Relaxed structures: ZnGeP2

A uniaxial stress strained ZnGeP2 along [001]. Positive strain is tensile. The atoms and the rest of the lattice relaxed, so that the only stress is the imposed one.

ZnGeP2 (I-42d), relaxed in WC (GPAW):
{"group": "I-42d", "cell": {"a": 5.432, "c": 10.73}, "sites": [["Ge", "4b", 0, 0, 0.5], ["P", "8d", 0.2491, 0.25, 0.625], ["Zn", "4a", 0, 0, 0]]}

ZnGeP2 (I-42d), +0.5% uniaxial strain along [001], relaxed in PBEsol (VASP):
{"group": "I-42d", "cell": {"a": 5.417, "c": 10.763}, "sites": [["Ge", "4b", 0, 0, 0.5], ["P", "8d", 0.248, 0.25, 0.625], ["Zn", "4a", 0, 0, 0]]}

ZnGeP2 (I-42d), +0.5% uniaxial strain along [001], relaxed in WC (GPAW):
{"group": "I-42d", "cell": {"a": 5.423, "c": 10.784}, "sites": [["Ge", "4b", 0, 0, 0.5], ["P", "8d", 0.2492, 0.25, 0.625], ["Zn", "4a", 0, 0, 0]]}

ZnGeP2 (I-42d), +0.5% uniaxial strain along [001], relaxed in optB88-vdW (CP2K):
{"group": "I-42d", "cell": {"a": 5.519, "c": 10.96}, "sites": [["Ge", "4b", 0, 0, 0.5], ["P", "8d", 0.2469, 0.25, 0.625], ["Zn", "4a", 0, 0, 0]]}

ZnGeP2 (I-42d), +1% uniaxial strain along [001], relaxed in PBEsol (VASP):
{"group": "I-42d", "cell": {"a": 5.409, "c": 10.816}, "sites": [["Ge", "4b", 0, 0, 0.5], ["P", "8d", 0.2481, 0.25, 0.625], ["Zn", "4a", 0, 0, 0]]}

ZnGeP2 (I-42d), +1% uniaxial strain along [001], relaxed in WC (GPAW):
{"group": "I-42d", "cell": {"a": 5.415, "c": 10.837}, "sites": [["Ge", "4b", 0, 0, 0.5], ["P", "8d", 0.2493, 0.25, 0.625], ["Zn", "4a", 0, 0, 0]]}

ZnGeP2 (I-42d), +1% uniaxial strain along [001], relaxed in optB88-vdW (CP2K):
{"group": "I-42d", "cell": {"a": 5.511, "c": 11.014}, "sites": [["Ge", "4b", 0, 0, 0.5], ["P", "8d", 0.2471, 0.25, 0.625], ["Zn", "4a", 0, 0, 0]]}

ZnGeP2 (I-42d), +1.5% uniaxial strain along [001], relaxed in PBEsol (VASP):
{"group": "I-42d", "cell": {"a": 5.401, "c": 10.87}, "sites": [["Ge", "4b", 0, 0, 0.5], ["P", "8d", 0.2482, 0.25, 0.625], ["Zn", "4a", 0, 0, 0]]}

ZnGeP2 (I-42d), +1.5% uniaxial strain along [001], relaxed in WC (GPAW):
{"group": "I-42d", "cell": {"a": 5.406, "c": 10.891}, "sites": [["Ge", "4b", 0, 0, 0.5], ["P", "8d", 0.2495, 0.25, 0.625], ["Zn", "4a", 0, 0, 0]]}

ZnGeP2 (I-42d), +1.5% uniaxial strain along [001], relaxed in optB88-vdW (CP2K):
{"group": "I-42d", "cell": {"a": 5.503, "c": 11.069}, "sites": [["Ge", "4b", 0, 0, 0.5], ["P", "8d", 0.2472, 0.25, 0.625], ["Zn", "4a", 0, 0, 0]]}

ZnGeP2 (I-42d), +1.5% uniaxial strain along [001], other dimensions held, relaxed in PBEsol (VASP):
{"group": "I-42d", "cell": {"a": 5.426, "c": 10.87}, "sites": [["Ge", "4b", 0, 0, 0.5], ["P", "8d", 0.2479, 0.25, 0.625], ["Zn", "4a", 0, 0, 0]]}

ZnGeP2 (I-42d), +1.5% uniaxial strain along [001], other dimensions held, relaxed in WC (GPAW):
{"group": "I-42d", "cell": {"a": 5.432, "c": 10.891}, "sites": [["Ge", "4b", 0, 0, 0.5], ["P", "8d", 0.2491, 0.25, 0.625], ["Zn", "4a", 0, 0, 0]]}

ZnGeP2 (I-42d), +1.5% uniaxial strain along [001], other dimensions held, relaxed in optB88-vdW (CP2K):
{"group": "I-42d", "cell": {"a": 5.527, "c": 11.069}, "sites": [["Ge", "4b", 0, 0, 0.5], ["P", "8d", 0.247, 0.25, 0.625], ["Zn", "4a", 0, 0, 0]]}
